Relaxed structures: YScPd4Sn2

Films of YScPd4Sn2 with (11-20) faces were cut to different thicknesses. Each has the bulk's composition, and bare surfaces. Indices refer to the conventional cell of the ordered crystal (R-3m). On the cubic axes of the simpler crystal in which Sc and Y aren't told apart, (11-20) is of the type {110}. The in-plane lattice was held at the bulk's, and all atoms relaxed.

YScPd4Sn2 (R-3m), relaxed in PBEsol:
{"group": "R-3m", "cell": {"a": 4.631, "c": 23.253}, "sites": [["Pd", "6c", 0, 0, 0.1272], ["Pd", "6c", 0, 0, 0.3839], ["Sc", "3b", 0, 0, 0.5], ["Sn", "6c", 0, 0, 0.2487], ["Y", "3a", 0, 0, 0]]}

The (11-20) surface of YScPd4Sn2 (R-3m), 4.6 Å film, relaxed in r2SCAN:
16
Lattice="8.3181 0.0253 0 -2.6303 7.625 0 0 0 15.3156" pbc="T T F"
Y -1.315 3.813 6.332
Sc 4.159 0.013 6.608
Sn 1.441 1.894 6.563
Pd 4.087 2.916 6.63
Pd 1.601 4.735 6.63
Sn 4.246 5.756 6.563
Pd 7.054 0.886 6.69
Pd -1.366 6.764 6.69
Pd -0.051 2.952 8.626
Pd 5.738 4.698 8.626
Pd 2.916 0.922 8.685
Sc 2.844 3.825 8.708
Pd 2.772 6.728 8.685
Sn 5.562 1.943 8.752
Sn 0.126 5.707 8.752
Y 0 0 8.983

The (11-20) surface of YScPd4Sn2 (R-3m), 4.6 Å film, relaxed in PBEsol:
16
Lattice="8.1992 -0.0001 0 -2.6158 7.583 0 0 0 15.3156" pbc="T T F"
Y -1.308 3.791 6.306
Sc 4.1 0 6.575
Sn 1.414 1.877 6.558
Pd 4.016 2.894 6.646
Pd 1.567 4.689 6.646
Sn 4.17 5.706 6.558
Pd 6.957 0.856 6.703
Pd -1.373 6.727 6.703
Pd -0.066 2.935 8.612
Pd 5.649 4.648 8.612
Pd 2.875 0.898 8.67
Sc 2.792 3.791 8.74
Pd 2.708 6.685 8.67
Sn 5.478 1.914 8.757
Sn 0.106 5.669 8.757
Y 0 0 9.009

The (11-20) surface of YScPd4Sn2 (R-3m), 6.9 Å film, relaxed in r2SCAN:
24
Lattice="8.3181 0.0253 0 -2.6303 7.625 0 0 0 17.6312" pbc="T T F"
Y -1.315 3.813 6.347
Sc 4.159 0.013 6.524
Sn 1.469 1.94 6.494
Sn 4.219 5.71 6.494
Pd 6.896 0.891 6.581
Pd -1.208 6.759 6.581
Pd 4.136 2.886 6.675
Pd 1.552 4.764 6.675
Y 0 0 8.816
Pd 2.96 0.953 8.816
Sn 5.603 1.914 8.816
Pd 0.006 2.97 8.816
Sc 2.844 3.825 8.816
Pd 5.682 4.681 8.816
Sn 0.084 5.736 8.816
Pd 2.728 6.697 8.816
Pd 6.896 0.891 11.05
Pd 4.136 2.886 10.956
Pd 1.552 4.764 10.956
Pd -1.208 6.759 11.05
Sc 4.159 0.013 11.107
Sn 1.469 1.94 11.137
Sn 4.219 5.71 11.137
Y -1.315 3.813 11.284

The (11-20) surface of YScPd4Sn2 (R-3m), 6.9 Å film, relaxed in PBEsol:
24
Lattice="8.1992 -0.0001 0 -2.6158 7.583 0 0 0 17.6312" pbc="T T F"
Y -1.308 3.791 6.346
Sc 4.1 0 6.525
Sn 1.433 1.919 6.521
Sn 4.15 5.664 6.521
Pd 6.833 0.873 6.584
Pd -1.25 6.71 6.584
Pd 4.074 2.852 6.687
Pd 1.51 4.731 6.687
Y 0 0 8.816
Pd 2.91 0.93 8.816
Sn 5.53 1.881 8.816
Pd -0.01 2.954 8.816
Sc 2.792 3.791 8.816
Pd 5.593 4.629 8.816
Sn 0.054 5.702 8.816
Pd 2.673 6.653 8.816
Pd 4.074 2.852 10.945
Pd 1.51 4.731 10.945
Pd 6.833 0.873 11.048
Pd -1.25 6.71 11.048
Sc 4.1 0 11.106
Sn 1.433 1.919 11.11
Sn 4.15 5.664 11.11
Y -1.308 3.791 11.285

The (11-20) surface of YScPd4Sn2 (R-3m), 9.3 Å film, relaxed in r2SCAN:
32
Lattice="8.3181 0.0253 0 -2.6303 7.625 0 0 0 19.9467" pbc="T T F"
Y -1.315 3.813 6.236
Sn 1.511 1.886 6.453
Sn 4.177 5.764 6.453
Sc 4.159 0.013 6.554
Pd 6.952 0.908 6.615
Pd -1.264 6.742 6.615
Pd 4.119 2.897 6.66
Pd 1.569 4.754 6.66
Pd 0.018 2.96 8.568
Pd 5.669 4.69 8.568
Pd 2.918 0.981 8.816
Sn 5.583 1.902 8.789
Sc 2.844 3.825 8.816
Sn 0.105 5.748 8.789
Pd 2.769 6.669 8.816
Y 0 0 8.887
Sc 4.159 0.013 11.131
Pd 4.085 2.856 11.131
Y -1.315 3.813 11.06
Pd 1.603 4.794 11.131
Sn 1.42 1.936 11.158
Sn 4.267 5.714 11.158
Pd 6.984 0.877 11.379
Pd -1.297 6.773 11.379
Pd 2.884 0.941 13.287
Pd 0.051 2.929 13.332
Pd 5.637 4.721 13.332
Pd 2.804 6.709 13.287
Sc 2.844 3.825 13.393
Sn 5.492 1.952 13.494
Sn 0.196 5.699 13.494
Y 0 0 13.71

The (11-20) surface of YScPd4Sn2 (R-3m), 9.3 Å film, relaxed in PBEsol:
32
Lattice="8.1992 -0.0001 0 -2.6158 7.583 0 0 0 19.9467" pbc="T T F"
Y -1.308 3.791 6.236
Sc 4.1 0 6.549
Sn 1.471 1.871 6.478
Sn 4.112 5.712 6.478
Pd 6.872 0.889 6.629
Pd -1.288 6.694 6.629
Pd 4.059 2.868 6.682
Pd 1.524 4.715 6.682
Pd 0.001 2.943 8.587
Pd 5.582 4.64 8.587
Pd 2.871 0.961 8.808
Sn 5.507 1.869 8.815
Sc 2.792 3.791 8.831
Sn 0.077 5.713 8.815
Pd 2.712 6.622 8.808
Y 0 0 8.893
Sc 4.1 0 11.116
Sn 1.384 1.922 11.131
Pd 4.02 2.83 11.139
Y -1.308 3.791 11.054
Pd 1.563 4.753 11.139
Sn 4.199 5.661 11.131
Pd 6.89 0.848 11.359
Pd -1.307 6.735 11.359
Pd 2.832 0.924 13.265
Pd 0.02 2.902 13.318
Pd 5.564 4.681 13.318
Pd 2.751 6.659 13.265
Sc 2.792 3.791 13.398
Sn 5.42 1.92 13.469
Sn 0.163 5.663 13.469
Y 0 0 13.711

The (11-20) surface of YScPd4Sn2 (R-3m), 11.6 Å film, relaxed in r2SCAN:
40
Lattice="8.3181 0.0253 0 -2.6303 7.625 0 0 0 22.2623" pbc="T T F"
Y -1.315 3.813 6.276
Sc 4.159 0.013 6.545
Sn 1.485 1.911 6.45
Sn 4.203 5.739 6.45
Pd 7.02 0.888 6.589
Pd -1.332 6.762 6.589
Pd 4.075 2.917 6.695
Pd 1.613 4.734 6.695
Sn 5.607 1.916 8.717
Pd 0.058 2.967 8.651
Pd 5.63 4.683 8.651
Sn 0.081 5.734 8.717
Pd 2.93 0.968 8.794
Pd 2.758 6.683 8.794
Y 0 0 8.908
Sc 2.844 3.825 8.896
Sc 4.159 0.013 11.131
Pd 6.627 0.876 11.131
Sn 1.441 2.002 11.131
Pd 4.208 2.748 11.131
Y -1.315 3.813 11.131
Pd 1.48 4.902 11.131
Sn 4.247 5.648 11.131
Pd -0.939 6.774 11.131
Y 0 0 13.355
Sc 2.844 3.825 13.366
Pd 2.93 0.968 13.469
Sn 5.607 1.916 13.545
Sn 0.081 5.734 13.545
Pd 2.758 6.683 13.469
Pd 0.058 2.967 13.612
Pd 5.63 4.683 13.612
Pd 4.075 2.917 15.567
Pd 1.613 4.734 15.567
Sc 4.159 0.013 15.718
Pd 7.02 0.888 15.673
Pd -1.332 6.762 15.673
Sn 1.485 1.911 15.812
Sn 4.203 5.739 15.812
Y -1.315 3.813 15.987

The (11-20) surface of YScPd4Sn2 (R-3m), 11.6 Å film, relaxed in PBEsol:
40
Lattice="8.1992 -0.0001 0 -2.6158 7.583 0 0 0 22.2623" pbc="T T F"
Y -1.308 3.791 6.279
Sn 1.454 1.891 6.481
Sn 4.129 5.692 6.481
Sc 4.1 0 6.559
Pd 6.913 0.87 6.602
Pd -1.33 6.713 6.602
Pd 4.02 2.888 6.716
Pd 1.564 4.695 6.716
Sn 5.521 1.884 8.744
Pd 0.026 2.947 8.658
Pd 5.557 4.636 8.658
Sn 0.063 5.699 8.744
Pd 2.874 0.954 8.814
Pd 2.71 6.629 8.814
Y 0 0 8.896
Sc 2.792 3.791 8.907
Sc 4.1 0 11.131
Pd 6.586 0.862 11.131
Sn 1.391 1.98 11.131
Pd 4.133 2.721 11.131
Y -1.308 3.791 11.131
Pd 1.45 4.861 11.131
Sn 4.193 5.603 11.131
Pd -1.002 6.721 11.131
Y 0 0 13.366
Pd 2.874 0.954 13.448
Sc 2.792 3.791 13.355
Pd 2.71 6.629 13.448
Sn 5.521 1.884 13.518
Sn 0.063 5.699 13.518
Pd 0.026 2.947 13.604
Pd 5.557 4.636 13.604
Pd 4.02 2.888 15.547
Pd 1.564 4.695 15.547
Sc 4.1 0 15.703
Pd 6.913 0.87 15.661
Pd -1.33 6.713 15.661
Sn 1.454 1.891 15.781
Sn 4.129 5.692 15.781
Y -1.308 3.791 15.984
